Relaxed structures: HfSiO4

In HfSiO4, one Si atom in 8 was replaced by V, Fe or Zn. All runs used one cell of 48 atoms, in which the atoms and the lattice relaxed.

HfSiO4 (I41/amd), relaxed in r2SCAN+rVV10:
{"group": "I4_1/amd", "origin": 2, "cell": {"a": 6.565, "c": 5.966}, "sites": [["Hf", "4a", 0, 0.25, 0.875], ["O", "16h", 0, 0.0651, 0.1949], ["Si", "4b", 0, 0.25, 0.375]]}

V substituting for Si in HfSiO4 (I41/amd), 1 in 8, spin-polarized, relaxed in r2SCAN:
{"group": "I-42m", "cell": {"a": 9.338, "c": 12.02}, "sites": [["Hf", "4c", 0, 0.5, 0], ["Hf", "4e", 0, 0, 0.2474], ["Hf", "8i", 0.2476, 0.2476, 0.1285], ["O", "8i", 0.0919, 0.0919, 0.0896], ["O", "8i", 0.0972, 0.0972, 0.5997], ["O", "8i", 0.1571, 0.1571, 0.2862], ["O", "8i", 0.1585, 0.1585, 0.7891], ["O", "16j", 0.0904, 0.4062, 0.1604], ["O", "16j", 0.1559, 0.3404, 0.4667], ["Si", "2a", 0, 0, 0], ["Si", "4d", 0, 0.5, 0.25], ["Si", "8i", 0.2489, 0.2489, 0.3773], ["V", "2b", 0, 0, 0.5]]}

V substituting for Si in HfSiO4 (I41/amd), 1 in 8, spin-polarized, relaxed in PBEsol:
{"group": "I-42m", "cell": {"a": 9.335, "c": 12.003}, "sites": [["Hf", "4c", 0, 0.5, 0], ["Hf", "4e", 0, 0, 0.2474], ["Hf", "8i", 0.248, 0.248, 0.1283], ["O", "8i", 0.092, 0.092, 0.0905], ["O", "8i", 0.0966, 0.0966, 0.6002], ["O", "8i", 0.157, 0.157, 0.2852], ["O", "8i", 0.1585, 0.1585, 0.788], ["O", "16j", 0.0904, 0.4061, 0.1595], ["O", "16j", 0.1558, 0.3404, 0.4676], ["Si", "2a", 0, 0, 0], ["Si", "4d", 0, 0.5, 0.25], ["Si", "8i", 0.2488, 0.2488, 0.3772], ["V", "2b", 0, 0, 0.5]]}

V substituting for Si in HfSiO4 (I41/amd), 1 in 8, spin-polarized, relaxed in r2SCAN+rVV10:
{"group": "I-42m", "cell": {"a": 9.313, "c": 12.009}, "sites": [["Hf", "4c", 0, 0.5, 0], ["Hf", "4e", 0, 0, 0.2474], ["Hf", "8i", 0.2476, 0.2476, 0.1285], ["O", "8i", 0.0921, 0.0921, 0.0895], ["O", "8i", 0.0973, 0.0973, 0.5997], ["O", "8i", 0.1569, 0.1569, 0.2862], ["O", "8i", 0.1584, 0.1584, 0.7891], ["O", "16j", 0.0905, 0.406, 0.1604], ["O", "16j", 0.1557, 0.3405, 0.4667], ["Si", "2a", 0, 0, 0], ["Si", "4d", 0, 0.5, 0.25], ["Si", "8i", 0.2489, 0.2489, 0.3773], ["V", "2b", 0, 0, 0.5]]}

Fe substituting for Si in HfSiO4 (I41/amd), 1 in 8, spin-polarized, relaxed in r2SCAN:
{"group": "I-42m", "cell": {"a": 9.326, "c": 12.03}, "sites": [["Fe", "2b", 0, 0, 0.5], ["Hf", "4c", 0, 0.5, 0], ["Hf", "4e", 0, 0, 0.2465], ["Hf", "8i", 0.2484, 0.2484, 0.1281], ["O", "8i", 0.0923, 0.0923, 0.0891], ["O", "8i", 0.0949, 0.0949, 0.6024], ["O", "8i", 0.1573, 0.1573, 0.285], ["O", "8i", 0.1586, 0.1586, 0.7896], ["O", "16j", 0.0904, 0.4063, 0.1603], ["O", "16j", 0.1551, 0.3394, 0.4668], ["Si", "2a", 0, 0, 0], ["Si", "4d", 0, 0.5, 0.25], ["Si", "8i", 0.2481, 0.2481, 0.3771]]}

Fe substituting for Si in HfSiO4 (I41/amd), 1 in 8, spin-polarized, relaxed in PBEsol:
{"group": "I-42m", "cell": {"a": 9.325, "c": 12.01}, "sites": [["Fe", "2b", 0, 0, 0.5], ["Hf", "4c", 0, 0.5, 0], ["Hf", "4e", 0, 0, 0.2467], ["Hf", "8i", 0.2486, 0.2486, 0.1278], ["O", "8i", 0.0923, 0.0923, 0.0901], ["O", "8i", 0.0947, 0.0947, 0.6023], ["O", "8i", 0.1571, 0.1571, 0.2842], ["O", "8i", 0.1586, 0.1586, 0.7883], ["O", "16j", 0.0906, 0.4063, 0.1594], ["O", "16j", 0.1552, 0.3396, 0.4676], ["Si", "2a", 0, 0, 0], ["Si", "4d", 0, 0.5, 0.25], ["Si", "8i", 0.2481, 0.2481, 0.377]]}

Fe substituting for Si in HfSiO4 (I41/amd), 1 in 8, spin-polarized, relaxed in r2SCAN+rVV10:
{"group": "I-42m", "cell": {"a": 9.302, "c": 12.018}, "sites": [["Fe", "2b", 0, 0, 0.5], ["Hf", "4c", 0, 0.5, 0], ["Hf", "4e", 0, 0, 0.2465], ["Hf", "8i", 0.2485, 0.2485, 0.128], ["O", "8i", 0.0924, 0.0924, 0.0891], ["O", "8i", 0.095, 0.095, 0.6023], ["O", "8i", 0.1572, 0.1572, 0.2849], ["O", "8i", 0.1584, 0.1584, 0.7896], ["O", "16j", 0.0905, 0.4061, 0.1603], ["O", "16j", 0.1548, 0.3395, 0.4668], ["Si", "2a", 0, 0, 0], ["Si", "4d", 0, 0.5, 0.25], ["Si", "8i", 0.2481, 0.2481, 0.3771]]}

Zn substituting for Si in HfSiO4 (I41/amd), 1 in 8, spin-polarized, relaxed in r2SCAN:
{"group": "I-42m", "cell": {"a": 9.327, "c": 12.075}, "sites": [["Hf", "4c", 0, 0.5, 0], ["Hf", "4e", 0, 0, 0.2451], ["Hf", "8i", 0.2486, 0.2486, 0.1284], ["O", "8i", 0.0926, 0.0926, 0.0884], ["O", "8i", 0.0958, 0.0958, 0.6086], ["O", "8i", 0.1573, 0.1573, 0.2852], ["O", "8i", 0.1588, 0.1588, 0.7925], ["O", "16j", 0.0897, 0.4058, 0.1605], ["O", "16j", 0.1537, 0.3381, 0.4675], ["Si", "2a", 0, 0, 0], ["Si", "4d", 0, 0.5, 0.25], ["Si", "8i", 0.247, 0.247, 0.3782], ["Zn", "2b", 0, 0, 0.5]]}

Zn substituting for Si in HfSiO4 (I41/amd), 1 in 8, spin-polarized, relaxed in PBEsol:
{"group": "I-42m", "cell": {"a": 9.326, "c": 12.064}, "sites": [["Hf", "4c", 0, 0.5, 0], ["Hf", "4e", 0, 0, 0.245], ["Hf", "8i", 0.2489, 0.2489, 0.1283], ["O", "8i", 0.0927, 0.0927, 0.0892], ["O", "8i", 0.0958, 0.0958, 0.6093], ["O", "8i", 0.1571, 0.1571, 0.2844], ["O", "8i", 0.1588, 0.1588, 0.7917], ["O", "16j", 0.0898, 0.4058, 0.1595], ["O", "16j", 0.1536, 0.3382, 0.4685], ["Si", "2a", 0, 0, 0], ["Si", "4d", 0, 0.5, 0.25], ["Si", "8i", 0.2469, 0.2469, 0.3782], ["Zn", "2b", 0, 0, 0.5]]}

Zn substituting for Si in HfSiO4 (I41/amd), 1 in 8, spin-polarized, relaxed in r2SCAN+rVV10:
{"group": "I-42m", "cell": {"a": 9.302, "c": 12.063}, "sites": [["Hf", "4c", 0, 0.5, 0], ["Hf", "4e", 0, 0, 0.245], ["Hf", "8i", 0.2486, 0.2486, 0.1283], ["O", "8i", 0.0928, 0.0928, 0.0883], ["O", "8i", 0.0958, 0.0958, 0.6085], ["O", "8i", 0.1571, 0.1571, 0.2851], ["O", "8i", 0.1586, 0.1586, 0.7924], ["O", "16j", 0.0898, 0.4056, 0.1604], ["O", "16j", 0.1535, 0.3382, 0.4675], ["Si", "2a", 0, 0, 0], ["Si", "4d", 0, 0.5, 0.25], ["Si", "8i", 0.247, 0.247, 0.3781], ["Zn", "2b", 0, 0, 0.5]]}
